Relaxed structures: LaMn2Ge2

Films of LaMn2Ge2 with (101) faces were cut to different thicknesses. Each has the bulk's composition, and bare surfaces. Indices refer to the conventional cell of the ordered crystal (I4/mmm). The in-plane lattice was held at the bulk's, and all atoms relaxed.

LaMn2Ge2 (I4/mmm), spin-polarized, relaxed in PBE (VASP):
{"group": "I4/mmm", "cell": {"a": 4.054, "c": 11.139}, "sites": [["Ge", "4e", 0, 0, 0.3733], ["La", "2a", 0, 0, 0], ["Mn", "4d", 0, 0.5, 0.25]]}

The (101) surface of LaMn2Ge2 (I4/mmm), 3.8 Å film, spin-polarized, relaxed in PBE (VASP):
5
Lattice="4.0537 0 0 -2.0268 5.927 0 0 0 15.8431" pbc="T T F"
Ge 0 5.431 6.483
Mn 2.027 4.214 7.006
La 0 1.39 7.922
Mn 0 4.493 8.837
Ge 2.027 3.276 9.36

The (101) surface of LaMn2Ge2 (I4/mmm), 7.6 Å film, spin-polarized, relaxed in PBE (VASP):
10
Lattice="4.0537 0 0 -2.0268 5.927 0 0 0 19.6536" pbc="T T F"
Ge 0 5.348 6.572
Mn 2.027 4.29 7.265
La 0 1.505 7.765
Mn 0 4.675 9.009
Ge 2.027 3.316 9.477
Ge 2.027 0.854 10.176
Mn 2.027 5.422 10.644
La 0 2.666 11.889
Mn 0 5.807 12.388
Ge 2.027 4.749 13.082

The (101) surface of LaMn2Ge2 (I4/mmm), 11.4 Å film, spin-polarized, relaxed in PBE (VASP):
15
Lattice="4.0537 0 0 -2.0268 5.927 0 0 0 23.4641" pbc="T T F"
Ge 0 5.379 6.511
Mn 2.027 4.266 7.163
La 0 1.433 7.802
Mn 0 4.69 8.938
Ge 2.027 3.359 9.408
Ge 2.027 0.777 10.285
Mn 2.027 5.405 10.775
La 0 2.78 11.732
Mn 2.027 0.155 12.689
Ge 2.027 4.784 13.179
Ge 2.027 2.201 14.056
Mn 0 0.871 14.526
La 0 4.128 15.662
Mn 2.027 1.294 16.301
Ge 0 0.181 16.953
